Relaxed structures: Bi2Sb3GaTe9

In Bi2Sb3GaTe9, a fraction x of the Bi atoms was replaced by In. Every composition used one cell of 15 atoms with 2 of these sites, and the atoms and the lattice relaxed.

Bi2Sb3GaTe9 (Cm), relaxed in rev-vdW-DF2 (VASP):
{"group": "Cm", "cell": {"a": 20.404, "b": 4.298, "c": 14.13, "beta": 127.88}, "sites": [["Bi", "2a", 0.0319, 0.5, 0.8677], ["Bi", "2a", 0.3649, 0.5, 0.532], ["Ga", "2a", 0.2101, 0, 0.2127], ["Sb", "2a", 0.1349, 0, 0.4611], ["Sb", "2a", 0.3052, 0.5, 0.8079], ["Sb", "2a", 0.4671, 0, 0.1336], ["Te", "2a", 0.0545, 0, 0.7323], ["Te", "2a", 0.1145, 0.5, 0.5892], ["Te", "2a", 0.165, 0.5, 0.3168], ["Te", "2a", 0.214, 0.5, 0.0861], ["Te", "2a", 0.2822, 0, 0.9366], ["Te", "2a", 0.3301, 0, 0.6672], ["Te", "2a", 0.3794, 0, 0.3921], ["Te", "2a", 0.4495, 0.5, 0.2646], ["Te", "2a", 0.4969, 0.5, 0.0003]]}

In2Sb3GaTe9 (Cm), relaxed in rev-vdW-DF2 (VASP):
{"group": "Cm", "cell": {"a": 19.971, "b": 4.268, "c": 13.907, "beta": 127.68}, "sites": [["Ga", "2a", 0.2058, 0, 0.2047], ["In", "2a", 0.0343, 0.5, 0.8687], ["In", "2a", 0.3657, 0.5, 0.5329], ["Sb", "2a", 0.1373, 0, 0.4636], ["Sb", "2a", 0.303, 0.5, 0.8032], ["Sb", "2a", 0.4697, 0, 0.1335], ["Te", "2a", 0.0024, 0, 0.9974], ["Te", "2a", 0.047, 0, 0.7367], ["Te", "2a", 0.1135, 0.5, 0.5927], ["Te", "2a", 0.1687, 0.5, 0.3245], ["Te", "2a", 0.213, 0.5, 0.0818], ["Te", "2a", 0.2802, 0, 0.9336], ["Te", "2a", 0.3358, 0, 0.665], ["Te", "2a", 0.3747, 0, 0.3974], ["Te", "2a", 0.4489, 0.5, 0.2644]]}
